Orthorhombic ScMnB4 from first principles

The starting structure is that of GdOsB4 (Pbam), with Os replaced by Mn, and Gd replaced by Sc.

VASP relaxed the atoms and the lattice in PBE, with PBE PAW potentials (B, Sc_sv, Mn_pv), a 520 eV cutoff, Gaussian smearing of 0.1 eV and 5×3×8 k-points along the computed cell's own vectors. The spins are collinear and spin–orbit coupling is left out, so no moment has an orbital part. An atom's moment is the part within a sphere round it, so the atoms' moments needn't add up to the cell's. In a test, such moments on V to Ni lay typically 0.2 to 0.4 μB from measured ordered moments. In a test, a search of spin orders like the one below ended with antiparallel spins for three in four known antiferromagnets, and with parallel ones for seven in eight ferromagnets.

Computing times, on virtual CPUs of a shared Intel Xeon server
Method | k-points | Work | Runs | Total CPU time
PBE (VASP) | 5×3×8 | 1 cell of 24 atoms, relaxed | 4 | 2 h
A total includes any relaxation, mostly from another method's geometry, and further runs for band edges, spin states, other properties or references, whose cells and meshes can differ.

The PBE formation energy is against the pure elements, each relaxed by the same method, and has no fitted corrections. In a test on known compounds, such values lay typically 0.05 eV per atom from measured enthalpies, and over 0.18 in one case of ten. It doesn't show whether the crystal is stable against other compounds.

Property | Method and value
Net spin moment of the 24-atom cell | PBE gives 3.40 μB
Formation energy | PBE gives −0.700 eV/atom
Volume | PBE gives 8.76 Å³ per atom

In PBE the state given has parallel spins, and no gap or one of under 0.1 eV. Its spins started with sizes of 4 μB on Mn. The crystal was first relaxed from a start with parallel spins, and two other patterns of signs were then tried at that geometry. The first state is the one given. The nearest other had antiparallel spins that cancel, and lay 7 meV per atom of Mn above it. So small a difference leaves the true order open. The relaxation kept the symmetry of the atoms and their starting spins. Any distortions of under 0.02 Å were then averaged out.

The crystal is orthorhombic (Pbam). Its 24-atom cell in extended XYZ format, in Å:
24
Lattice="5.7832 0 0 0 11.1661 0 0 0 3.2568" pbc="T T T"
B 4.554 2.071 1.628
B 1.23 9.096 1.628
B 1.662 3.512 1.628
B 4.121 7.654 1.628
B 5.008 0.355 1.628
B 0.775 10.811 1.628
B 2.117 5.228 1.628
B 3.667 5.938 1.628
B 5.12 5.045 1.628
B 0.663 6.121 1.628
B 2.228 0.538 1.628
B 3.555 10.628 1.628
B 5.652 3.416 1.628
B 0.131 7.75 1.628
B 2.76 2.167 1.628
B 3.023 8.999 1.628
Sc 3.634 3.91 0
Sc 2.149 7.256 0
Sc 0.743 1.673 0
Sc 5.04 9.493 0
Mn 3.642 0.946 0
Mn 2.142 10.22 0
Mn 0.75 4.637 0
Mn 5.033 6.529 0

Spin moments in μB, in the same order of atoms:
PBE: −0.01 −0.01 −0.01 −0.01 0.00 0.00 0.00 0.00 −0.01 −0.01 −0.01 −0.01 −0.01 −0.01 −0.01 −0.01 −0.02 −0.02 −0.02 −0.02 0.89 0.89 0.89 0.89